Relaxed structures: Ca5Ir3O12

In Ca5Ir3O12, one Ir atom in 6 was replaced by Na or Hf. All runs used one cell of 40 atoms, in which the atoms and the lattice relaxed.

Na substituting for Ir in Ca5Ir3O12 (P-62m), 1 in 6, relaxed in r2SCAN (VASP):
{"group": "Amm2", "cell": {"a": 6.456, "b": 16.441, "c": 9.372}, "sites": [["Ca", "4c", 0.2488, 0, 0.2836], ["Ca", "8f", 0.2543, 0.1652, 0.5034], ["Ca", "8f", 0.2544, 0.1425, 0.8526], ["Ir", "2a", 0, 0, 0.6706], ["Ir", "4d", 0, 0.1667, 0.1654], ["Ir", "4e", 0.5, 0.166, 0.1674], ["Na", "2b", 0.5, 0, 0.6567], ["O", "4c", 0.2057, 0, 0.5294], ["O", "4c", 0.2092, 0, 0.8112], ["O", "4d", 0, 0.1018, 0.3393], ["O", "4d", 0, 0.1211, 0.6751], ["O", "4d", 0, 0.2232, 0.9821], ["O", "4e", 0.5, 0.0999, 0.3438], ["O", "4e", 0.5, 0.1331, 0.6781], ["O", "4e", 0.5, 0.2224, 0.9841], ["O", "8f", 0.2486, 0.2275, 0.2325], ["O", "8f", 0.2507, 0.1014, 0.0999]]}

Na substituting for Ir in Ca5Ir3O12 (P-62m), 1 in 6, relaxed in PBEsol (VASP):
{"group": "Amm2", "cell": {"a": 6.433, "b": 16.327, "c": 9.312}, "sites": [["Ca", "4c", 0.2488, 0, 0.284], ["Ca", "8f", 0.2544, 0.1655, 0.5037], ["Ca", "8f", 0.2545, 0.1427, 0.8525], ["Ir", "2a", 0, 0, 0.6711], ["Ir", "4d", 0, 0.1663, 0.165], ["Ir", "4e", 0.5, 0.1656, 0.1671], ["Na", "2b", 0.5, 0, 0.6569], ["O", "4c", 0.2055, 0, 0.5285], ["O", "4c", 0.2096, 0, 0.8126], ["O", "4d", 0, 0.1015, 0.3404], ["O", "4d", 0, 0.1214, 0.6755], ["O", "4d", 0, 0.2234, 0.9811], ["O", "4e", 0.5, 0.0996, 0.3448], ["O", "4e", 0.5, 0.1339, 0.6784], ["O", "4e", 0.5, 0.2226, 0.9831], ["O", "8f", 0.2488, 0.2273, 0.2318], ["O", "8f", 0.2506, 0.1012, 0.0998]]}

Hf substituting for Ir in Ca5Ir3O12 (P-62m), 1 in 6, relaxed in r2SCAN (VASP):
{"group": "Amm2", "cell": {"a": 6.423, "b": 16.373, "c": 9.433}, "sites": [["Ca", "4c", 0.2479, 0, 0.2844], ["Ca", "8f", 0.2497, 0.1431, 0.8574], ["Ca", "8f", 0.2504, 0.1668, 0.4995], ["Hf", "2b", 0.5, 0, 0.6604], ["Ir", "2a", 0, 0, 0.6696], ["Ir", "4d", 0, 0.167, 0.1662], ["Ir", "4e", 0.5, 0.1668, 0.1673], ["O", "4c", 0.2387, 0, 0.5314], ["O", "4c", 0.2434, 0, 0.8072], ["O", "4d", 0, 0.1028, 0.3418], ["O", "4d", 0, 0.1201, 0.6748], ["O", "4d", 0, 0.2237, 0.9807], ["O", "4e", 0.5, 0.1011, 0.3445], ["O", "4e", 0.5, 0.1234, 0.6779], ["O", "4e", 0.5, 0.2228, 0.9817], ["O", "8f", 0.2493, 0.2296, 0.2305], ["O", "8f", 0.2503, 0.1014, 0.1011]]}

Hf substituting for Ir in Ca5Ir3O12 (P-62m), 1 in 6, relaxed in PBEsol (VASP):
{"group": "Amm2", "cell": {"a": 6.396, "b": 16.274, "c": 9.363}, "sites": [["Ca", "4c", 0.2478, 0, 0.2843], ["Ca", "8f", 0.2497, 0.1436, 0.8571], ["Ca", "8f", 0.2501, 0.167, 0.4995], ["Hf", "2b", 0.5, 0, 0.6592], ["Ir", "2a", 0, 0, 0.6707], ["Ir", "4d", 0, 0.1666, 0.1657], ["Ir", "4e", 0.5, 0.1662, 0.1671], ["O", "4c", 0.2365, 0, 0.5314], ["O", "4c", 0.2428, 0, 0.8079], ["O", "4d", 0, 0.1023, 0.3427], ["O", "4d", 0, 0.121, 0.6752], ["O", "4d", 0, 0.224, 0.9798], ["O", "4e", 0.5, 0.1004, 0.3458], ["O", "4e", 0.5, 0.124, 0.6784], ["O", "4e", 0.5, 0.2231, 0.9811], ["O", "8f", 0.2494, 0.2291, 0.2305], ["O", "8f", 0.2502, 0.1011, 0.1006]]}
